Computed properties of Mo7WN8 (C2/m)

This crystal was built from MoN (P63/mmc) by replacing 12.5% of the Mo by W in an ordered pattern.

The geometry is from r2SCAN (our DFT code, 500 eV cutoff) under symmetry constraints. Single-point runs followed with the hybrid HSE06 (our DFT code). Values from PBEsol (our DFT code) and the machine-learned potential PET-OMat-S follow a separate relaxation.

Computing times, on virtual CPUs of a shared AMD EPYC server
Method | k-points | One run
r2SCAN (our DFT code) | 10×10×10 | 3 min on 6 CPUs
r2SCAN (VASP) | 10×10×10 | not given
PBEsol (our DFT code) | 10×10×10 | 3 min on 2 CPUs
r2SCAN+D3(BJ)-ATM (our DFT code) | 10×10×10 | 2 min on 8 CPUs
HSE06 (our DFT code) | 10×10×10 | 17 min on 16 CPUs
PET-OMat-S | n/a | under 1 s on 1 CPU
One run is the wall time to compute the 16-atom cell from scratch, at fixed geometry with those k-points, plus any analysis of its bands, orbitals and charges, which differs between methods.

HSE06 tends to make a metal's bands too wide and its moments too large, so a GGA is often nearer to measurement. The density of states is a broadened average over interpolated bands, and can be 20% or more from the value at the Fermi level itself.

Monoclinic, C2/m (No. 12), with a = 23.352 Å, b = 2.846 Å, c = 4.925 Å, β = 102.2°
N 4i (0.0649, 0, 0.734), 4i (0.5647, 0, 0.229), 4i (0.8150, 0, 0.149), 4i (0.3148, 0, 0.648)
W 2a (0, 0, 0)
Mo 2d (0, 1/2, 1/2), 4i (1/4, 0, 0.250), 4i (0.1254, 0, 0.125), 4i (0.3749, 0, 0.374)

Method | Formation energy (eV/atom) | Volume per atom (Å³) | Bulk modulus (GPa) | Density of states within 0.4 eV of E_F (states/eV per atom)
r2SCAN | −0.464 | 10.00 | n/a | 0.37
HSE06 | n/a | n/a | n/a | 0.29
PBEsol | −0.564 | 9.83 | n/a | 0.39
PET-OMat-S | −0.449 | 10.11 | 358 | n/a

It has no band gap in r2SCAN, and the states at the Fermi level are mainly Mo d. It has none in HSE06 either.

At 0 K, PBEsol finds no imaginary vibration at the zone centre. Its r2SCAN energy of mixing from MoN and WN in the P63/mmc structure is +8 meV/atom.